Relaxed structures: MnZnS2

Biaxial strain was applied to MnZnS2 in the (010) plane. Positive strain is tensile. Indices refer to the conventional cell of the ordered crystal (Cm). On the cubic axes of the simpler crystal in which Mn and Zn aren't told apart, (010) is of the type {110}. The atoms and the rest of the lattice relaxed, so that the only stress is the imposed one.

MnZnS2 (Cm), -2% biaxial strain in the (010) plane, spin-polarized, relaxed in PBEsol (VASP):
{"group": "Cm", "cell": {"a": 6.359, "b": 3.887, "c": 6.536, "beta": 108.79}, "sites": [["Mn", "2a", 0.4973, 0.5, 0.001], ["S", "2a", 0.3756, 0, 0.1268], ["S", "2a", 0.3793, 0.5, 0.6217], ["Zn", "2a", 0.4977, 0, 0.5005]]}

MnZnS2 (Cm), -1% biaxial strain in the (010) plane, spin-polarized, relaxed in PBEsol (VASP):
{"group": "Cm", "cell": {"a": 6.423, "b": 3.849, "c": 6.603, "beta": 108.79}, "sites": [["Mn", "2a", 0.4992, 0.5, 0.9996], ["S", "2a", 0.3751, 0, 0.1283], ["S", "2a", 0.3774, 0.5, 0.6224], ["Zn", "2a", 0.4983, 0, 0.4996]]}

MnZnS2 (Cm), +1% biaxial strain in the (010) plane, spin-polarized, relaxed in PBEsol (VASP):
{"group": "Cm", "cell": {"a": 6.553, "b": 3.778, "c": 6.737, "beta": 108.79}, "sites": [["Mn", "2a", 0.4973, 0.5, 0.0027], ["S", "2a", 0.1259, 0.5, 0.869], ["S", "2a", 0.126, 0, 0.3763], ["Zn", "2a", 0.0008, 0.5, 0.5019]]}

MnZnS2 (Cm), +2% biaxial strain in the (010) plane, spin-polarized, relaxed in PBEsol (VASP):
{"group": "Cm", "cell": {"a": 6.618, "b": 3.746, "c": 6.803, "beta": 108.79}, "sites": [["Mn", "2a", 0.4955, 0.5, 0.0037], ["S", "2a", 0.126, 0.5, 0.868], ["S", "2a", 0.1277, 0, 0.3757], ["Zn", "2a", 0.0008, 0.5, 0.5026]]}

MnZnS2 (Cm), +2% biaxial strain in the (010) plane, other dimensions held, spin-polarized, relaxed in PBEsol (VASP):
{"group": "Cm", "cell": {"a": 6.618, "b": 3.812, "c": 6.803, "beta": 108.79}, "sites": [["Mn", "2a", 0.4972, 0.5, 0.0026], ["S", "2a", 0.1257, 0.5, 0.8689], ["S", "2a", 0.1262, 0, 0.3766], ["Zn", "2a", 0.0009, 0.5, 0.5019]]}
